Relaxed structures: SrCuSeF

In SrCuSeF, one Se atom in 8 was replaced by S or Sb. All runs used one cell of 32 atoms, in which the atoms and the lattice relaxed.

SrCuSeF (P4/nmm), relaxed in PBEsol (our DFT code):
{"group": "P4/nmm", "origin": 2, "cell": {"a": 4.015, "c": 8.714}, "sites": [["Cu", "2a", 0.25, 0.75, 0], ["F", "2b", 0.25, 0.75, 0.5], ["Se", "2c", 0.25, 0.25, 0.8313], ["Sr", "2c", 0.25, 0.25, 0.3374]]}

SrCuSeF (P4/nmm), relaxed in vdW-DF3-opt1 (Quantum ESPRESSO):
{"group": "P4/nmm", "origin": 2, "cell": {"a": 4.027, "c": 8.689}, "sites": [["Cu", "2a", 0.25, 0.75, 0], ["F", "2b", 0.25, 0.75, 0.5], ["Se", "2c", 0.25, 0.25, 0.8287], ["Sr", "2c", 0.25, 0.25, 0.3375]]}

SrCuSeF (P4/nmm), relaxed in r2SCAN+D3(BJ) (our DFT code):
{"group": "P4/nmm", "origin": 2, "cell": {"a": 4.027, "c": 8.769}, "sites": [["Cu", "2a", 0.25, 0.75, 0], ["F", "2b", 0.25, 0.75, 0.5], ["Se", "2c", 0.25, 0.25, 0.8306], ["Sr", "2c", 0.25, 0.25, 0.3384]]}

S substituting for Se in SrCuSeF (P4/nmm), 1 in 8, relaxed in r2SCAN (our DFT code):
{"group": "I4mm", "cell": {"a": 8.078, "c": 17.629}, "sites": [["Cu", "8d", 0, 0.2365, 0.4967], ["Cu", "8d", 0, 0.2463, 0.0003], ["F", "8d", 0, 0.2489, 0.2503], ["F", "8d", 0, 0.2511, 0.7511], ["S", "2a", 0, 0, 0.416], ["Se", "2a", 0, 0, 0.9144], ["Se", "4b", 0, 0.5, 0.4179], ["Se", "8c", 0.2487, 0.2487, 0.5838], ["Sr", "2a", 0, 0, 0.1688], ["Sr", "2a", 0, 0, 0.6715], ["Sr", "4b", 0, 0.5, 0.1693], ["Sr", "8c", 0.2483, 0.2483, 0.3316]]}

S substituting for Se in SrCuSeF (P4/nmm), 1 in 8, relaxed in PBEsol (our DFT code):
{"group": "I4mm", "cell": {"a": 8.007, "c": 17.373}, "sites": [["Cu", "8d", 0, 0.2379, 0.4967], ["Cu", "8d", 0, 0.2472, 0.0002], ["F", "8d", 0, 0.2489, 0.2502], ["F", "8d", 0, 0.2511, 0.7511], ["S", "2a", 0, 0, 0.4165], ["Se", "2a", 0, 0, 0.9143], ["Se", "4b", 0, 0.5, 0.4175], ["Se", "8c", 0.2486, 0.2486, 0.584], ["Sr", "2a", 0, 0, 0.1678], ["Sr", "2a", 0, 0, 0.6707], ["Sr", "4b", 0, 0.5, 0.1685], ["Sr", "8c", 0.2482, 0.2482, 0.3324]]}

S substituting for Se in SrCuSeF (P4/nmm), 1 in 8, relaxed in vdW-DF3-opt1 (Quantum ESPRESSO):
{"group": "I4mm", "cell": {"a": 8.03, "c": 17.327}, "sites": [["Cu", "8d", 0, 0.237, 0.4967], ["Cu", "8d", 0, 0.2465, 0.0003], ["F", "8d", 0, 0.2489, 0.2501], ["F", "8d", 0, 0.2512, 0.7512], ["S", "2a", 0, 0, 0.4145], ["Se", "2a", 0, 0, 0.9128], ["Se", "4b", 0, 0.5, 0.4166], ["Se", "8c", 0.2485, 0.2485, 0.5852], ["Sr", "2a", 0, 0, 0.1678], ["Sr", "2a", 0, 0, 0.6709], ["Sr", "4b", 0, 0.5, 0.1685], ["Sr", "8c", 0.2481, 0.2481, 0.3324]]}

S substituting for Se in SrCuSeF (P4/nmm), 1 in 8, relaxed in r2SCAN+D3(BJ) (our DFT code):
{"group": "I4mm", "cell": {"a": 8.031, "c": 17.484}, "sites": [["Cu", "8d", 0, 0.2374, 0.4968], ["Cu", "8d", 0, 0.2469, 0.0002], ["F", "8d", 0, 0.2489, 0.2502], ["F", "8d", 0, 0.2511, 0.7511], ["S", "2a", 0, 0, 0.4157], ["Se", "2a", 0, 0, 0.914], ["Se", "4b", 0, 0.5, 0.4172], ["Se", "8c", 0.2487, 0.2487, 0.5843], ["Sr", "2a", 0, 0, 0.1683], ["Sr", "2a", 0, 0, 0.6711], ["Sr", "4b", 0, 0.5, 0.169], ["Sr", "8c", 0.2482, 0.2482, 0.3319]]}

S substituting for Se in SrCuSeF (P4/nmm), 1 in 8, relaxed in HSE06 (our DFT code):
{"group": "I4mm", "cell": {"a": 8.115, "c": 17.734}, "sites": [["Cu", "8d", 0, 0.2405, 0.497], ["Cu", "8d", 0, 0.2494, 0.0003], ["F", "8d", 0, 0.2488, 0.2503], ["F", "8d", 0, 0.2509, 0.751], ["S", "2a", 0, 0, 0.4167], ["Se", "2a", 0, 0, 0.9152], ["Se", "4b", 0, 0.5, 0.4162], ["Se", "8c", 0.2486, 0.2486, 0.5842], ["Sr", "2a", 0, 0, 0.1692], ["Sr", "2a", 0, 0, 0.6717], ["Sr", "4b", 0, 0.5, 0.1701], ["Sr", "8c", 0.2485, 0.2485, 0.3309]]}

Sb substituting for Se in SrCuSeF (P4/nmm), 1 in 8, spin-polarized, relaxed in r2SCAN (our DFT code):
{"group": "I4mm", "cell": {"a": 8.135, "c": 17.894}, "sites": [["Cu", "8d", 0, 0.2485, 0.0011], ["Cu", "8d", 0, 0.252, 0.5014], ["F", "8d", 0, 0.2482, 0.7477], ["F", "8d", 0, 0.2552, 0.2497], ["Sb", "2a", 0, 0, 0.4161], ["Se", "2a", 0, 0, 0.916], ["Se", "4b", 0, 0.5, 0.4192], ["Se", "8c", 0.2466, 0.2466, 0.0852], ["Sr", "2a", 0, 0, 0.1743], ["Sr", "2a", 0, 0, 0.666], ["Sr", "4b", 0, 0.5, 0.169], ["Sr", "8c", 0.2467, 0.2467, 0.8277]]}

Sb substituting for Se in SrCuSeF (P4/nmm), 1 in 8, spin-polarized, relaxed in PBEsol (our DFT code):
{"group": "I4mm", "cell": {"a": 8.06, "c": 17.641}, "sites": [["Cu", "8d", 0, 0.2493, 0.0008], ["Cu", "8d", 0, 0.2544, 0.5024], ["F", "8d", 0, 0.2481, 0.7474], ["F", "8d", 0, 0.255, 0.2497], ["Sb", "2a", 0, 0, 0.4163], ["Se", "2a", 0, 0, 0.9161], ["Se", "4b", 0, 0.5, 0.4184], ["Se", "8c", 0.2463, 0.2463, 0.0852], ["Sr", "2a", 0, 0, 0.1736], ["Sr", "2a", 0, 0, 0.6648], ["Sr", "4b", 0, 0.5, 0.1683], ["Sr", "8c", 0.2466, 0.2466, 0.8285]]}

Sb substituting for Se in SrCuSeF (P4/nmm), 1 in 8, spin-polarized, relaxed in r2SCAN+D3(BJ) (our DFT code):
{"group": "I4mm", "cell": {"a": 8.088, "c": 17.738}, "sites": [["Cu", "8d", 0, 0.2487, 0.001], ["Cu", "8d", 0, 0.2527, 0.5016], ["F", "8d", 0, 0.2481, 0.7476], ["F", "8d", 0, 0.2552, 0.2498], ["Sb", "2a", 0, 0, 0.4158], ["Se", "2a", 0, 0, 0.9156], ["Se", "4b", 0, 0.5, 0.4184], ["Se", "8c", 0.2465, 0.2465, 0.0857], ["Sr", "2a", 0, 0, 0.1741], ["Sr", "2a", 0, 0, 0.6655], ["Sr", "4b", 0, 0.5, 0.1687], ["Sr", "8c", 0.2465, 0.2465, 0.8281]]}
